Relaxed structures: SnTe

In SnTe, a fraction x of the Te atoms was replaced by Se. Every composition used one cell of 8 atoms with 4 of these sites, and the atoms and the lattice relaxed.

SnTe (Fm-3m), relaxed in mBEEF (VASP):
{"group": "Fm-3m", "cell": {"a": 6.317}, "sites": [["Sn", "4a", 0, 0, 0], ["Te", "4b", 0, 0, 0.5]]}

Sn4Te3Se (Pm-3m), unstable to distortion according to a learned potential, relaxed in r2SCAN (our DFT code):
{"group": "Pm-3m", "cell": {"a": 6.287}, "sites": [["Se", "1b", 0.5, 0.5, 0.5], ["Sn", "1a", 0, 0, 0], ["Sn", "3c", 0, 0.5, 0.5], ["Te", "3d", 0, 0, 0.5]]}

Sn4Te3Se (Pm-3m), unstable to distortion according to a learned potential, relaxed in mBEEF (VASP):
{"group": "Pm-3m", "cell": {"a": 6.262}, "sites": [["Se", "1b", 0.5, 0.5, 0.5], ["Sn", "1a", 0, 0, 0], ["Sn", "3c", 0, 0.5, 0.5], ["Te", "3d", 0, 0, 0.5]]}

Sn4Te3Se (Pm-3m), unstable to distortion according to a learned potential, relaxed in HISS (our DFT code):
{"group": "Pm-3m", "cell": {"a": 6.265}, "sites": [["Se", "1b", 0.5, 0.5, 0.5], ["Sn", "1a", 0, 0, 0], ["Sn", "3c", 0, 0.5, 0.5], ["Te", "3d", 0, 0, 0.5]]}

Sn4Te3Se (Pm-3m), unstable to distortion according to a learned potential, relaxed in LDA (SIESTA):
{"group": "Pm-3m", "cell": {"a": 6.191}, "sites": [["Se", "1b", 0.5, 0.5, 0.5], ["Sn", "1a", 0, 0, 0], ["Sn", "3c", 0, 0.5, 0.5], ["Te", "3d", 0, 0, 0.5]]}

Sn2TeSe (P4/mmm), relaxed in r2SCAN (our DFT code):
{"group": "P4/mmm", "cell": {"a": 4.382, "c": 6.207}, "sites": [["Se", "1b", 0, 0, 0.5], ["Sn", "1a", 0, 0, 0], ["Sn", "1d", 0.5, 0.5, 0.5], ["Te", "1c", 0.5, 0.5, 0]]}

Sn2TeSe (P4/mmm), relaxed in mBEEF (VASP):
{"group": "P4/mmm", "cell": {"a": 4.359, "c": 6.181}, "sites": [["Se", "1b", 0, 0, 0.5], ["Sn", "1a", 0, 0, 0], ["Sn", "1d", 0.5, 0.5, 0.5], ["Te", "1c", 0.5, 0.5, 0]]}

Sn2TeSe (P4/mmm), relaxed in HISS (our DFT code):
{"group": "P4/mmm", "cell": {"a": 4.371, "c": 6.187}, "sites": [["Se", "1b", 0, 0, 0.5], ["Sn", "1a", 0, 0, 0], ["Sn", "1d", 0.5, 0.5, 0.5], ["Te", "1c", 0.5, 0.5, 0]]}

Sn2TeSe (P4/mmm), relaxed in LDA (SIESTA):
{"group": "P4/mmm", "cell": {"a": 4.324, "c": 6.121}, "sites": [["Se", "1b", 0, 0, 0.5], ["Sn", "1a", 0, 0, 0], ["Sn", "1d", 0.5, 0.5, 0.5], ["Te", "1c", 0.5, 0.5, 0]]}

Sn4TeSe3 (Pm-3m), unstable to distortion according to a learned potential, relaxed in r2SCAN (our DFT code):
{"group": "Pm-3m", "cell": {"a": 6.107}, "sites": [["Se", "3c", 0, 0.5, 0.5], ["Sn", "1b", 0.5, 0.5, 0.5], ["Sn", "3d", 0, 0, 0.5], ["Te", "1a", 0, 0, 0]]}

Sn4TeSe3 (Pm-3m), unstable to distortion according to a learned potential, relaxed in mBEEF (VASP):
{"group": "Pm-3m", "cell": {"a": 6.085}, "sites": [["Se", "3c", 0, 0.5, 0.5], ["Sn", "1b", 0.5, 0.5, 0.5], ["Sn", "3d", 0, 0, 0.5], ["Te", "1a", 0, 0, 0]]}

Sn4TeSe3 (Pm-3m), unstable to distortion according to a learned potential, relaxed in HISS (our DFT code):
{"group": "Pm-3m", "cell": {"a": 6.096}, "sites": [["Se", "3c", 0, 0.5, 0.5], ["Sn", "1b", 0.5, 0.5, 0.5], ["Sn", "3d", 0, 0, 0.5], ["Te", "1a", 0, 0, 0]]}

Sn4TeSe3 (Pm-3m), unstable to distortion according to a learned potential, relaxed in LDA (SIESTA):
{"group": "Pm-3m", "cell": {"a": 6.034}, "sites": [["Se", "3c", 0, 0.5, 0.5], ["Sn", "1b", 0.5, 0.5, 0.5], ["Sn", "3d", 0, 0, 0.5], ["Te", "1a", 0, 0, 0]]}

SnSe (Fm-3m), relaxed in mBEEF (VASP):
{"group": "Fm-3m", "cell": {"a": 6.002}, "sites": [["Se", "4b", 0, 0, 0.5], ["Sn", "4a", 0, 0, 0]]}
